Relaxed structures: ScSb

In ScSb, every Sc atom was replaced by Hf or Ta. Each began in the structure of ScSb, and the atoms and the lattice relaxed within its symmetry.

ScSb (P213), relaxed in rev-vdW-DF2 (VASP):
{"group": "P2_13", "cell": {"a": 5.721}, "sites": [["Sb", "4a", 0.0842, 0.5842, 0.9158], ["Sc", "4a", 0.1018, 0.1018, 0.1018]]}

ScSb (P213), relaxed in M06-SX (VASP):
{"group": "P2_13", "cell": {"a": 5.733}, "sites": [["Sb", "4a", 0.0813, 0.5813, 0.9187], ["Sc", "4a", 0.0966, 0.0966, 0.0966]]}

HfSb (P213), relaxed in PBEsol (our DFT code):
{"group": "P2_13", "cell": {"a": 5.562}, "sites": [["Hf", "4a", 0.1059, 0.1059, 0.1059], ["Sb", "4a", 0.0937, 0.5937, 0.9063]]}

HfSb (P213), relaxed in rev-vdW-DF2 (VASP):
{"group": "P2_13", "cell": {"a": 5.603}, "sites": [["Hf", "4a", 0.1056, 0.1056, 0.1056], ["Sb", "4a", 0.0934, 0.5934, 0.9066]]}

HfSb (P213), relaxed in r2SCAN-L (VASP):
{"group": "P2_13", "cell": {"a": 5.614}, "sites": [["Hf", "4a", 0.1055, 0.1055, 0.1055], ["Sb", "4a", 0.093, 0.593, 0.907]]}

HfSb (P213), relaxed in HSE06 (our DFT code):
{"group": "P2_13", "cell": {"a": 5.602}, "sites": [["Hf", "4a", 0.1057, 0.1057, 0.1057], ["Sb", "4a", 0.0934, 0.5934, 0.9066]]}

TaSb (P213), relaxed in PBEsol (our DFT code):
{"group": "P2_13", "cell": {"a": 5.381}, "sites": [["Sb", "4a", 0.095, 0.595, 0.905], ["Ta", "4a", 0.11, 0.11, 0.11]]}

TaSb (P213), relaxed in rev-vdW-DF2 (VASP):
{"group": "P2_13", "cell": {"a": 5.424}, "sites": [["Sb", "4a", 0.0949, 0.5949, 0.9051], ["Ta", "4a", 0.1101, 0.1101, 0.1101]]}

TaSb (P213), relaxed in r2SCAN-L (VASP):
{"group": "P2_13", "cell": {"a": 5.43}, "sites": [["Sb", "4a", 0.0946, 0.5946, 0.9054], ["Ta", "4a", 0.1107, 0.1107, 0.1107]]}

TaSb (P213), relaxed in M06-SX (VASP):
{"group": "P2_13", "cell": {"a": 5.4}, "sites": [["Sb", "4a", 0.0952, 0.5952, 0.9048], ["Ta", "4a", 0.1113, 0.1113, 0.1113]]}

TaSb (P213), relaxed in HSE06 (our DFT code):
{"group": "P2_13", "cell": {"a": 5.397}, "sites": [["Sb", "4a", 0.0951, 0.5951, 0.9049], ["Ta", "4a", 0.1111, 0.1111, 0.1111]]}

TaSb (P213), held on the lattice of ScSb, relaxed in PBEsol (our DFT code):
{"group": "P2_13", "cell": {"a": 5.668}, "sites": [["Sb", "4a", 0.0926, 0.5926, 0.9074], ["Ta", "4a", 0.1166, 0.1166, 0.1166]]}

TaSb (P213), held on the lattice of ScSb, relaxed in rev-vdW-DF2 (VASP):
{"group": "P2_13", "cell": {"a": 5.721}, "sites": [["Sb", "4a", 0.0921, 0.5921, 0.9079], ["Ta", "4a", 0.1172, 0.1172, 0.1172]]}

TaSb (P213), held on the lattice of ScSb, relaxed in r2SCAN (our DFT code):
{"group": "P2_13", "cell": {"a": 5.879}, "sites": [["Sb", "4a", 0.0867, 0.5867, 0.9133], ["Ta", "4a", 0.1277, 0.1277, 0.1277]]}

TaSb (P213), held on the lattice of ScSb, relaxed in r2SCAN-L (VASP):
{"group": "P2_13", "cell": {"a": 5.871}, "sites": [["Sb", "4a", 0.0866, 0.5866, 0.9134], ["Ta", "4a", 0.1267, 0.1267, 0.1267]]}

TaSb (P213), held on the lattice of ScSb, relaxed in HSE06 (our DFT code):
{"group": "P2_13", "cell": {"a": 5.863}, "sites": [["Sb", "4a", 0.0885, 0.5885, 0.9115], ["Ta", "4a", 0.127, 0.127, 0.127]]}
